Pb2HfNbO6 (R3m)

This crystal was modelled from Pb2ZrTiO6 (P4/mmm; itself made from PbTiO3 by substitution) by replacing Zr by Hf, then replacing Ti by Nb, then relaxing it anew from a structure of space group R3m.

How was it computed?
VASP relaxed the cell in PBEsol, with PBE PAW potentials (O, Nb_sv, Hf_pv, Pb_d), a 520 eV cutoff, Gaussian smearing of 0.1 eV. A copy was also relaxed with the machine-learned potential SevenNet-l3i5.

Computing times, on virtual CPUs of a shared server
Method | k-points | One run
PBEsol (VASP) | 7×7×7 | 3.4 min on 2 CPUs
SevenNet-l3i5 | n/a | under 1 s on 1 CPU
One run is the wall time to compute the 10-atom cell from scratch, at fixed geometry with those k-points, plus any analysis of its bands, orbitals and charges, which differs between methods.

The density of states is a broadened average over interpolated bands, and can be 20% or more from the value at the Fermi level itself.

Where are the atoms?
Trigonal, R3m (No. 160, hexagonal axes), with a = 5.755 Å, c = 14.214 Å
O 9b (0.1662, 0.3325, 0.0827), 9b (0.0106, 0.5053, 0.2471)
Nb 3a (0, 0, 0.4935)
Hf 3a (0, 0, 0.9931)
Pb 3a (0, 0, 0.2285), 3a (0, 0, 0.7279)

What does the calculation predict?
Formation energy (eV/atom): PBEsol gives −2.347, SevenNet-l3i5 gives −2.223
Volume per atom (Å³): PBEsol gives 13.59, SevenNet-l3i5 gives 14.28
Bulk modulus (GPa): SevenNet-l3i5 gives 131
Density of states at E_F (states/eV per atom): PBEsol gives 0.40

It has no band gap in PBEsol.

What is known of its stability?
At 0 K, SevenNet-l3i5 finds a vibration that is very soft or unstable. In PBEsol another structure, of space group P4/mmm, lies 3 meV/atom lower.